TaIrGe (P-43m)

This crystal was built from TaCoGe (F-43m) by rearranging the Ge and Ta atoms into a pattern of space group P-43m, then replacing Co by Ir.

How was it computed?
VASP relaxed the cell in r2SCAN, with PBE PAW potentials (Ge_d, Ta_pv, Ir), a 500 eV cutoff, Gaussian smearing of 0.1 eV. That geometry also served for the hybrid HSE06 (VASP). A copy was also relaxed with PBEsol (VASP).

Computing times, on virtual CPUs of a shared Intel Xeon server
Method | k-points | One run
r2SCAN (VASP) | 6×6×6 | not given
r2SCAN (GPAW) | 6×6×6 | 8.2 min on 8 CPUs
PBEsol (VASP) | 6×6×6 | not given
HSE06 (VASP) | 6×6×6 | not given
One run is the wall time to compute the 12-atom cell from scratch, at fixed geometry with those k-points, plus any analysis of its bands, orbitals and charges, which differs between methods. HSE06 (VASP) takes its exact exchange from every second k-point along each axis.

HSE06 tends to make a metal's bands too wide and its moments too large, so a GGA is often nearer to measurement. The density of states is a broadened average over interpolated bands, and can be 20% or more from the value at the Fermi level itself. A review of the runs doubts the density of states, as the average over energy may be far from the value at the Fermi level itself, and can even change the other way.

Where are the atoms?
data_TaIrGe
_symmetry_space_group_name_H-M 'P-43m'
_symmetry_Int_Tables_number 215
_cell_length_a 6.081
_cell_length_b 6.081
_cell_length_c 6.081
_cell_angle_alpha 90
_cell_angle_beta 90
_cell_angle_gamma 90
loop_
_atom_site_label
_atom_site_fract_x
_atom_site_fract_y
_atom_site_fract_z
Ir1 0.2393 0.2393 0.2393
Ge1 0 0.5 0.5
Ta1 0 0 0
Ta2 0 0 0.5
Ge2 0.5 0.5 0.5

What does the calculation predict?
Formation energy (eV/atom): r2SCAN gives −0.400, PBEsol gives −0.309
Volume per atom (Å³): r2SCAN gives 18.74, PBEsol gives 18.50
Density of states within 0.4 eV of E_F (states/eV per atom): r2SCAN gives 0.38, HSE06 gives 0.31, PBEsol gives 0.44

It has no band gap in r2SCAN. It has none in HSE06 either.

What has been measured?
A sample of this composition has been made, with a cell that fits F-43m (Yan et al., 2015).

What is known of its stability?
At 0 K, the machine-learned potential MACE-MPA-0 finds no imaginary vibration at the zone centre.